Ca2AlGeAs (P21/m)

The starting structure is a calculated one from the Alexandria database (agm005000750).

Method
HSE06: hybrid DFT (our DFT code), gave the structure
r2SCAN: meta-GGA DFT (our DFT code), relaxed for itself
SevenNet-0: machine-learned potential, relaxed for itself
r2SCAN+rVV10: meta-GGA DFT (our DFT code), relaxed for itself

Computing times, on virtual CPUs of a shared AMD EPYC server
Method | k-points | One run
HSE06 (our DFT code) | 4×6×3 | 85 s on 2 CPUs
HSE06 (VASP) | 3×4×2 | not given
r2SCAN (our DFT code) | 4×6×3 | 64 s on 1 CPU
r2SCAN+rVV10 (our DFT code) | 4×6×3 | 44 s on 1 CPU
HSEsol (VASP) | 2×3×2 | not given
SevenNet-0 | n/a | under 1 s on 1 CPU
One run is the wall time to compute the 10-atom cell from scratch, at fixed geometry with those k-points, plus any analysis of its bands, orbitals and charges, which differs between methods. Semilocal runs correct the energies, forces and stresses of HSE06 (VASP) for a coarse k-mesh, and a single run's time leaves them out.

Structure
The crystal is monoclinic, P21/m (No. 11), with a = 6.623 Å, b = 4.277 Å, c = 8.752 Å, β = 93.6°. Its sites are Al 2e (0.483, 1/4, 0.370); Ca 2e (0.147, 3/4, 0.352), 2e (0.753, 1/4, 0.090); Ge 2e (0.300, 1/4, 0.622); As 2e (0.238, 1/4, 0.137).

Properties
Property | Method and value
Band gap (eV) | HSE06 gives 0.34, r2SCAN gives 0.17, r2SCAN+rVV10 gives 0.14
Formation energy (eV/atom) | HSE06 gives −0.833, r2SCAN gives −0.899, SevenNet-0 gives −0.802, r2SCAN+rVV10 gives −0.899
Volume per atom (Å³) | HSE06 gives 24.74, r2SCAN gives 24.58, SevenNet-0 gives 24.95, r2SCAN+rVV10 gives 24.32
Bulk modulus (GPa) | SevenNet-0 gives 46
Shear modulus (GPa) | SevenNet-0 gives 14
Debye temperature from elasticity (K) | SevenNet-0 gives 237
Highest TO phonon at Γ (cm⁻¹) | SevenNet-0 gives 284

In HSE06 the gap is direct; the valence edge is mainly Ge p and As p; the conduction edge is mainly Ca d and Al s. PBEsol in our DFT code disagrees on the Debye temperature from elasticity, giving 308 K.

Stability
At 0 K, PBEsol in our DFT code finds no imaginary vibration at the zone centre.